Relaxed structures: Gd2OSe2

In Gd2OSe2, every Gd atom was replaced by Y, La or Sm. Each began in the structure of Gd2OSe2, and the atoms and the lattice relaxed within its symmetry.

Gd2OSe2 (Pnma), spin-polarized, relaxed in PBEsol (VASP):
{"group": "Pnma", "cell": {"a": 15.981, "b": 3.92, "c": 6.997}, "sites": [["Gd", "4c", 0.0389, 0.25, 0.699], ["Gd", "4c", 0.1617, 0.25, 0.2595], ["O", "4c", 0.0306, 0.25, 0.3713], ["Se", "4c", 0.0996, 0.75, 0.0088], ["Se", "4c", 0.1792, 0.75, 0.5529]]}

La2OSe2 (Pnma), relaxed in PBEsol (VASP):
{"group": "Pnma", "cell": {"a": 16.224, "b": 4.144, "c": 7.281}, "sites": [["La", "4c", 0.0362, 0.25, 0.7009], ["La", "4c", 0.1691, 0.25, 0.2594], ["O", "4c", 0.0331, 0.25, 0.369], ["Se", "4c", 0.1055, 0.75, 0.0064], ["Se", "4c", 0.1722, 0.75, 0.5471]]}

La2OSe2 (Pnma), held on the lattice of Gd2OSe2, relaxed in PBEsol (VASP):
{"group": "Pnma", "cell": {"a": 15.98, "b": 3.92, "c": 6.997}, "sites": [["La", "4c", 0.034, 0.25, 0.7116], ["La", "4c", 0.1777, 0.25, 0.2707], ["O", "4c", 0.0367, 0.25, 0.3651], ["Se", "4c", 0.1131, 0.75, 0.0035], ["Se", "4c", 0.1679, 0.75, 0.562]]}
